Relaxed structures: InAlPAs

Films of InAlPAs with (11-20) faces were cut to different thicknesses. Each has the bulk's composition, and bare surfaces. Indices refer to the conventional cell of the ordered crystal (R3m). The in-plane lattice was held at the bulk's, and all atoms relaxed.

The (11-20) surface of InAlPAs (R3m), 4.1 Å film, relaxed in PBEsol (GPAW):
8
Lattice="7.0944 -0.001 0 -2.3376 6.6563 0 0 0 15.0374" pbc="T T F"
As -0.898 3.256 6.087
P 1.315 6.464 6.455
Al 1.006 4.277 7.235
In 5.734 0.978 7.259
Al 2.174 0.948 7.802
In 4.565 4.306 7.779
P 2.483 3.136 8.582
As -2.067 6.585 8.951

The (11-20) surface of InAlPAs (R3m), 6.1 Å film, relaxed in PBEsol (GPAW):
12
Lattice="7.0944 -0.001 0 -2.3376 6.6563 0 0 0 17.0747" pbc="T T F"
As -1.099 3.444 6.124
P 1.118 6.575 6.429
In 5.725 0.949 6.773
Al 1.031 4.293 6.977
Al 2.615 0.683 8.537
P 2.453 3.147 8.537
In 4.927 3.982 8.537
As -2.077 6.593 8.537
Al 1.031 4.293 10.098
In 5.725 0.949 10.302
P 1.118 6.575 10.645
As -1.099 3.444 10.951

The (11-20) surface of InAlPAs (R3m), 8.1 Å film, relaxed in PBEsol (GPAW):
16
Lattice="7.0944 -0.001 0 -2.3376 6.6563 0 0 0 19.1121" pbc="T T F"
As -1.073 3.427 6.011
P 1.125 6.58 6.506
In 5.702 1.015 6.917
Al 0.946 4.308 7.089
In 4.802 4.059 8.274
Al 2.542 0.747 8.514
P 2.404 3.186 8.573
As -2.136 6.628 8.655
As -0.967 3.299 10.457
P 1.235 6.514 10.539
Al 1.373 4.075 10.598
In 5.971 0.731 10.838
Al 2.115 0.98 12.023
In 4.533 4.343 12.195
P 2.294 3.251 12.606
As 0.096 0.099 13.101
